Computed properties of InB2NSb2 (P3m1)

This crystal was derived from GaB2NAs2 (P3m1; itself made from BAs by substitution) by replacing As by Sb, then replacing Ga by In.

How was it computed?
We optimised the atoms and lattice with plane-wave r2SCAN in our DFT code, keeping the symmetry. For comparison we relaxed it with the hybrid HSE06 (our DFT code), PBEsol (our DFT code) and the machine-learned potential PET-MAD-S 1.6.

Computing times, on virtual CPUs of a shared AMD EPYC server
Method | k-points | One run
r2SCAN (our DFT code) | 13×13×5 | 66 s on 1 CPU
r2SCAN (VASP) | 13×13×5 | not given
PBEsol (our DFT code) | 13×13×5 | 39 s on 1 CPU
r2SCAN+SOC (VASP) | 13×13×5 | not given
rMS-RPBEl (VASP) | 13×13×5 | not given
HSE06 (our DFT code) | 11×11×4 | 51 s on 6 CPUs
PET-MAD-S 1.6 | n/a | under 1 s on 1 CPU
One run is the wall time to compute the 6-atom cell from scratch, at fixed geometry with those k-points, plus any analysis of its bands, orbitals and charges, which differs between methods.

HSE06 tends to make a metal's bands too wide and its moments too large, so a GGA is often nearer to measurement. The density of states is a broadened average over interpolated bands, and can be 20% or more from the value at the Fermi level itself.

What does the calculation predict?
Property | r2SCAN | HSE06 | PBEsol | PET-MAD-S 1.6
Formation energy (eV/atom) | 0.140 | 0.189 | 0.188 | 0.112
Volume per atom (Å³) | 17.64 | 17.39 | 17.38 | 17.58
Bulk modulus (GPa) | 98 | 104 | 98 | 94
Density of states at E_F (states/eV per atom) | 0.07 | 0.06 | 0.08 | n/a
Shear modulus (GPa) | 64 | 68 | 59 | 53
Debye temperature from elasticity (K) | 407 | 419 | 390 | 373
Highest phonon at Γ (cm⁻¹) | n/a | 869 | 879 | 914

It has no band gap in r2SCAN. It has none in HSE06 either.

What is known of its stability?
At 0 K, PBEsol finds no imaginary vibration at the zone centre. In r2SCAN it is unstable against its elements.

Where are the atoms?
The crystal is trigonal (P3m1). Its primitive cell in extended XYZ format, in Å:
6
Lattice="3.6671 0 0 -1.8336 3.1758 0 0 0 9.0887" pbc="T T T"
B 0 0 2.09
B 0 2.117 8.002
N 0 2.117 6.471
In 1.834 1.059 5.739
Sb 0 0 8.91
Sb 1.834 1.059 2.871